Relaxed structures: InGa4Sb5

One point defect at a time was put into InGa4Sb5: Ga vacancy (site 1 of 4); Ga-on-Sb antisite (site 5 of 5). The perfect cell has 30 atoms. Its lattice was held, and the atoms relaxed.

A neutral Ga vacancy (site 1 of 4) in InGa4Sb5 (Cm), 30-atom cell, spin-polarized, relaxed in PBE (VASP):
29
Lattice="-6.6878 3.8612 0 0 7.7224 0 -2.2293 -1.2871 -18.1863" pbc="T T T"
Sb -6.475 1.41 -17.617
Sb -2.458 1.413 -17.617
Sb -4.464 4.887 -17.617
In -2.228 1.294 -14.749
In -4.452 5.145 -14.749
In -6.683 9.012 -14.748
Sb -6.683 3.863 -13.536
Sb -2.227 3.862 -13.525
Sb -4.455 7.726 -13.536
Ga -6.69 3.867 -10.827
Ga -2.219 3.867 -10.814
Ga -4.455 7.718 -10.827
Sb -4.46 2.573 -9.928
Sb -6.68 6.434 -9.913
Sb -2.227 6.443 -9.913
Ga -4.465 2.57 -7.194
Ga -6.682 6.432 -7.18
Ga -2.23 6.442 -7.18
Sb -2.232 1.306 -6.299
Sb -4.444 5.137 -6.299
Sb -6.703 9 -6.298
Ga -2.231 1.341 -3.554
Ga -4.413 5.12 -3.554
Ga -6.736 8.981 -3.556
Sb -6.689 3.859 -2.752
Sb -4.461 7.723 -2.752
Sb -2.229 3.861 -2.497
Ga -4.462 7.717 -0.006
Ga -0.007 7.722 -0.006

A neutral Ga-on-Sb antisite (site 5 of 5) in InGa4Sb5 (Cm), 30-atom cell, relaxed in PBE (VASP):
30
Lattice="-6.6878 3.8612 0 0 7.7224 0 -2.2293 -1.2871 -18.1863" pbc="T T T"
Ga -2.229 1.287 -17.538
Sb -4.457 5.151 -17.488
Sb -6.684 9.009 -17.488
In -2.234 1.284 -14.819
In -4.459 5.148 -14.619
In -6.688 9.009 -14.619
Sb -2.231 3.809 -13.512
Sb -6.734 3.886 -13.512
Sb -4.422 7.744 -13.509
Ga -6.693 3.865 -10.813
Ga -2.228 3.855 -10.813
Ga -4.45 7.727 -10.811
Sb -4.458 2.576 -9.936
Sb -6.687 6.436 -9.935
Sb -2.228 6.435 -9.936
Ga -4.462 2.576 -7.218
Ga -6.687 6.436 -7.217
Ga -2.229 6.432 -7.218
Sb -2.231 1.286 -6.35
Sb -4.459 5.147 -6.344
Sb -6.689 9.01 -6.344
Ga -2.216 1.294 -3.626
Ga -4.472 5.156 -3.621
Ga -6.688 8.994 -3.621
Sb -6.689 3.854 -2.749
Sb -2.236 3.864 -2.749
Sb -4.452 7.726 -2.749
Ga -2.101 3.795 0.001
Ga -6.682 4.005 0.001
Ga -4.581 7.652 -0.002
